Ag2GeS3 (P21/c)

The starting structure is a guess, made by putting other elements into another crystal's structure, and relaxing or resizing it with learned potentials.

VASP relaxed the cell in r2SCAN, with PBE PAW potentials (S, Ge_d, Ag), a 500 eV cutoff, Gaussian smearing of 0.02 eV. That geometry also served for the hybrid HSE06 (VASP). A copy was also relaxed with PBEsol (VASP).

Computing times, on virtual CPUs of a shared Intel Xeon server
Method | k-points | One run
r2SCAN (VASP) | 4×3×2 | 6.5 min on 8 CPUs
PBEsol (VASP) | 4×3×2 | 6.4 min on 4 CPUs
TM (VASP) | 4×3×2 | 5 min on 12 CPUs
HSE06 (VASP) | 2×2×1 | 5.9 min on 16 CPUs
One run is the wall time to compute the 24-atom cell from scratch, at fixed geometry with those k-points, plus any analysis of its bands, orbitals and charges, which differs between methods.

The formation energy's elemental references include the S8 molecule.

data_Ag2GeS3
_symmetry_space_group_name_H-M 'P21/c'
_symmetry_Int_Tables_number 14
_cell_length_a 6.95
_cell_length_b 6.613
_cell_length_c 13.744
_cell_angle_alpha 90
_cell_angle_beta 120.33
_cell_angle_gamma 90
loop_
_atom_site_label
_atom_site_fract_x
_atom_site_fract_y
_atom_site_fract_z
S1 0.0424 0.2382 0.3377
S2 0.3514 0.8139 0.0154
S3 0.3609 0.2968 0.1463
Ge1 0.3312 0.3427 0.4948
Ag1 0.0078 0.8551 0.3574
Ag2 0.2735 0.9726 0.2144

Ge has 4 S at 2.19 to 2.29 Å.

At 0 K, PBEsol finds no imaginary vibration at the zone centre.

Property | Method and value
Band gap (eV) | r2SCAN gives 1.43, HSE06 gives 2.21, PBEsol gives 0.94
Formation energy (eV/atom) | r2SCAN gives −0.298, PBEsol gives −0.220
Volume per atom (Å³) | r2SCAN gives 22.72, PBEsol gives 21.85
Harmonic-mean electron mass (m_e) | r2SCAN gives 0.218, PBEsol gives 0.182
Highest TO phonon at Γ (cm⁻¹) | PBEsol gives 418

In r2SCAN the valence edge is mainly Ag d and S p; the conduction edge is mainly S s and Ag s.

A sample of this composition has been made, with a cell that fits Cmc21 (Skaggs et al., 2022).